Relaxed structures: Cd4SiS6

In Cd4SiS6, every Cd atom was replaced by Zn or Hg. Each began in the structure of Cd4SiS6, and the atoms and the lattice relaxed within its symmetry.

Cd4SiS6 (Cc), relaxed in PBEsol (GPAW):
{"group": "Cc", "cell": {"a": 12.277, "b": 7.021, "c": 12.288, "beta": 110.43}, "sites": [["Cd", "4a", 0.0008, 0.1103, 0.5001], ["Cd", "4a", 0.0283, 0.394, 0.8127], ["Cd", "4a", 0.1858, 0.0776, 0.308], ["Cd", "4a", 0.3162, 0.3042, 0.6516], ["S", "4a", 0.007, 0.2511, 0.3143], ["S", "4a", 0.0679, 0.2409, 0.0125], ["S", "4a", 0.1329, 0.2288, 0.6939], ["S", "4a", 0.2942, 0.4744, 0.9804], ["S", "4a", 0.3244, 0.0155, 0.5148], ["S", "4a", 0.3266, 0.2758, 0.2454], ["Si", "4a", 0.2516, 0.2302, 0.0625]]}

Hg4SiS6 (Cc), relaxed in PBEsol (GPAW) (doubtful):
{"group": "Cc", "cell": {"a": 12.374, "b": 7.127, "c": 12.354, "beta": 110.08}, "sites": [["Hg", "4a", 0.0012, 0.1153, 0.5011], ["Hg", "4a", 0.0241, 0.4019, 0.8139], ["Hg", "4a", 0.1895, 0.0647, 0.3076], ["Hg", "4a", 0.3179, 0.3041, 0.651], ["S", "4a", 0.0084, 0.2459, 0.3128], ["S", "4a", 0.0687, 0.2425, 0.0135], ["S", "4a", 0.1317, 0.2361, 0.6933], ["S", "4a", 0.2945, 0.4735, 0.9809], ["S", "4a", 0.3241, 0.2757, 0.2445], ["S", "4a", 0.3249, 0.0087, 0.5152], ["Si", "4a", 0.2507, 0.2322, 0.0625]]}

Zn4SiS6 (Cc), held on the lattice of Cd4SiS6, relaxed in PBEsol (GPAW):
{"group": "Cc", "cell": {"a": 12.278, "b": 7.021, "c": 12.288, "beta": 110.43}, "sites": [["S", "4a", 0.0056, 0.2543, 0.3163], ["S", "4a", 0.0695, 0.2332, 0.9899], ["S", "4a", 0.1313, 0.2207, 0.6923], ["S", "4a", 0.3088, 0.0385, 0.5042], ["S", "4a", 0.3185, 0.2231, 0.2486], ["S", "4a", 0.3232, 0.474, 0.0123], ["Si", "4a", 0.2557, 0.2192, 0.0632], ["Zn", "4a", 0.0118, 0.0969, 0.5043], ["Zn", "4a", 0.0187, 0.3962, 0.8062], ["Zn", "4a", 0.1728, 0.0663, 0.3059], ["Zn", "4a", 0.3198, 0.2784, 0.6531]]}
